Cubic VCrFe2 from first principles

The starting structure is a calculated one from the Open Quantum Materials Database.

How was it computed?
We optimised the atoms and lattice with plane-wave PBEsol in our DFT code, keeping the symmetry. For comparison we relaxed it with the machine-learned potential SevenNet-0.

Computing times, on virtual CPUs of a shared AMD EPYC server
Method | k-points | One run
PBEsol (our DFT code) | 11×11×11 | 29 s on 1 CPU
MN15-L (VASP) | 11×11×11 | not given
r2SCAN (VASP) | 11×11×11 | not given
SevenNet-0 | n/a | under 1 s on 1 CPU
PBEsol+DMFT (w2dynamics) | 14×14×14 | not given
One run is the wall time to compute the 4-atom cell from scratch, at fixed geometry with those k-points, plus any analysis of its bands, orbitals and charges, which differs between methods. DMFT's k-points and times are for primitive cells, which can have fewer atoms, and one run covers its bands and all the iterations of its loop.

The density of states is a broadened average over interpolated bands, and can be 20% or more from the value at the Fermi level itself. Bulk VCrFe2 was computed with parallel spins. At its relaxed geometry under PBEsol, one antiparallel start ends about 45 meV per magnetic atom higher, and no other order was tried. The k-mesh alone can make changes of about 3% in the density of states, so its trend here is hardly resolved.

Where are the atoms?
The crystal is cubic (F-43m). Its primitive cell in POSCAR format:
VCrFe2
1.0
0 2.8159 2.8159
2.8159 0 2.8159
2.8159 2.8159 0
V Cr Fe
1 1 2
Direct
0 0 0
0.75 0.75 0.75
0.5 0.5 0.5
0.25 0.25 0.25

What is known of its stability?
At 0 K, PBEsol finds no imaginary vibration at the zone centre, though SevenNet-0 finds it unstable, with imaginary vibration at the zone centre (down to 91i cm⁻¹).

What does the calculation predict?
Property | Method and value
Formation energy (eV/atom) | PBEsol gives −0.035, SevenNet-0 gives −0.052
Bulk modulus (GPa) | PBEsol gives 242
Density of states within 0.4 eV of E_F (states/eV per atom) | PBEsol gives 1.06
Shear modulus (GPa) | PBEsol gives 113

The hybrid HSE06 in our DFT code has no result, as its electronic state failed the program's own checks. The hybrid HSEsol in our DFT code has no result, as its electronic state failed the program's own checks.